Relaxed structures: PdAg

In PdAg, every Pd atom was replaced by Cu or Pt. Each began in the structure of PdAg, and the atoms and the lattice relaxed within its symmetry.

PdAg (P-6m2), relaxed in MS2 (GPAW):
{"group": "P-6m2", "cell": {"a": 2.788, "c": 4.636}, "sites": [["Ag", "1d", "1/3", "2/3", 0.5], ["Pd", "1a", 0, 0, 0]]}

PdAg (P-6m2), relaxed in HSE06 (our DFT code):
{"group": "P-6m2", "cell": {"a": 2.838, "c": 4.641}, "sites": [["Ag", "1d", "1/3", "2/3", 0.5], ["Pd", "1a", 0, 0, 0]]}

PdAg (P-6m2), relaxed in optB88-vdW (SIESTA):
{"group": "P-6m2", "cell": {"a": 2.842, "c": 4.71}, "sites": [["Ag", "1d", "1/3", "2/3", 0.5], ["Pd", "1a", 0, 0, 0]]}

CuAg (P-6m2), relaxed in BEEF-vdW (VASP):
{"group": "P-6m2", "cell": {"a": 2.838, "c": 4.505}, "sites": [["Ag", "1d", "1/3", "2/3", 0.5], ["Cu", "1a", 0, 0, 0]]}

CuAg (P-6m2), relaxed in MS2 (GPAW):
{"group": "P-6m2", "cell": {"a": 2.751, "c": 4.353}, "sites": [["Ag", "1d", "1/3", "2/3", 0.5], ["Cu", "1a", 0, 0, 0]]}

CuAg (P-6m2), relaxed in HSE06 (our DFT code):
{"group": "P-6m2", "cell": {"a": 2.784, "c": 4.501}, "sites": [["Ag", "1d", "1/3", "2/3", 0.5], ["Cu", "1a", 0, 0, 0]]}

CuAg (P-6m2), relaxed in optB88-vdW (SIESTA):
{"group": "P-6m2", "cell": {"a": 2.803, "c": 4.442}, "sites": [["Ag", "1d", "1/3", "2/3", 0.5], ["Cu", "1a", 0, 0, 0]]}

PtAg (P-6m2), relaxed in MS2 (GPAW):
{"group": "P-6m2", "cell": {"a": 2.762, "c": 4.735}, "sites": [["Ag", "1d", "1/3", "2/3", 0.5], ["Pt", "1a", 0, 0, 0]]}

PtAg (P-6m2), relaxed in HSE06 (our DFT code):
{"group": "P-6m2", "cell": {"a": 2.773, "c": 4.833}, "sites": [["Ag", "1d", "1/3", "2/3", 0.5], ["Pt", "1a", 0, 0, 0]]}

CuAg (P-6m2), held on the lattice of PdAg, relaxed in r2SCAN (our DFT code):
{"group": "P-6m2", "cell": {"a": 2.817, "c": 4.653}, "sites": [["Ag", "1d", "1/3", "2/3", 0.5], ["Cu", "1a", 0, 0, 0]]}

CuAg (P-6m2), held on the lattice of PdAg, relaxed in PBEsol (our DFT code):
{"group": "P-6m2", "cell": {"a": 2.784, "c": 4.622}, "sites": [["Ag", "1d", "1/3", "2/3", 0.5], ["Cu", "1a", 0, 0, 0]]}

CuAg (P-6m2), held on the lattice of PdAg, relaxed in LDA (Quantum ESPRESSO):
{"group": "P-6m2", "cell": {"a": 2.755, "c": 4.577}, "sites": [["Ag", "1d", "1/3", "2/3", 0.5], ["Cu", "1a", 0, 0, 0]]}

CuAg (P-6m2), held on the lattice of PdAg, relaxed in MS2 (GPAW):
{"group": "P-6m2", "cell": {"a": 2.788, "c": 4.635}, "sites": [["Ag", "1d", "1/3", "2/3", 0.5], ["Cu", "1a", 0, 0, 0]]}

CuAg (P-6m2), held on the lattice of PdAg, relaxed in HSE06 (our DFT code):
{"group": "P-6m2", "cell": {"a": 2.838, "c": 4.641}, "sites": [["Ag", "1d", "1/3", "2/3", 0.5], ["Cu", "1a", 0, 0, 0]]}
